Relaxed structures: WSe2

In WSe2, one Se atom in 16 was replaced by Cl or As. All runs used one cell of 24 atoms, in which the atoms and the lattice relaxed.

Cl substituting for Se in WSe2 (P63/mmc), 1 in 16, relaxed in rev-vdW-DF2 (VASP):
{"group": "P3m1", "cell": {"a": 6.569, "c": 13.155}, "sites": [["Cl", "1a", 0, 0, 0.8885], ["Se", "1a", 0, 0, 0.6087], ["Se", "1c", "2/3", "1/3", 0.1204], ["Se", "1c", "2/3", "1/3", 0.3788], ["Se", "3d", 0.0027, 0.5013, 0.877], ["Se", "3d", 0.0075, 0.5037, 0.6251], ["Se", "3d", 0.1666, 0.3333, 0.1209], ["Se", "3d", 0.1669, 0.3339, 0.3783], ["W", "1a", 0, 0, 0.2498], ["W", "1c", "2/3", "1/3", 0.7502], ["W", "3d", 0.1526, 0.3052, 0.7503], ["W", "3d", 0.5002, 0.0005, 0.2495]]}

As substituting for Se in WSe2 (P63/mmc), 1 in 16, relaxed in rev-vdW-DF2 (VASP):
{"group": "P3m1", "cell": {"a": 6.626, "c": 12.907}, "sites": [["As", "1a", 0, 0, 0.8832], ["Se", "1a", 0, 0, 0.6221], ["Se", "1c", "2/3", "1/3", 0.1172], ["Se", "1c", "2/3", "1/3", 0.3775], ["Se", "3d", 0.0008, 0.5004, 0.8822], ["Se", "3d", 0.1659, 0.3319, 0.117], ["Se", "3d", 0.1669, 0.3337, 0.3779], ["Se", "3d", 0.5009, 0.0017, 0.6226], ["W", "1a", 0, 0, 0.2475], ["W", "1c", "2/3", "1/3", 0.7533], ["W", "3d", 0.0004, 0.5002, 0.247], ["W", "3d", 0.1658, 0.3316, 0.7531]]}
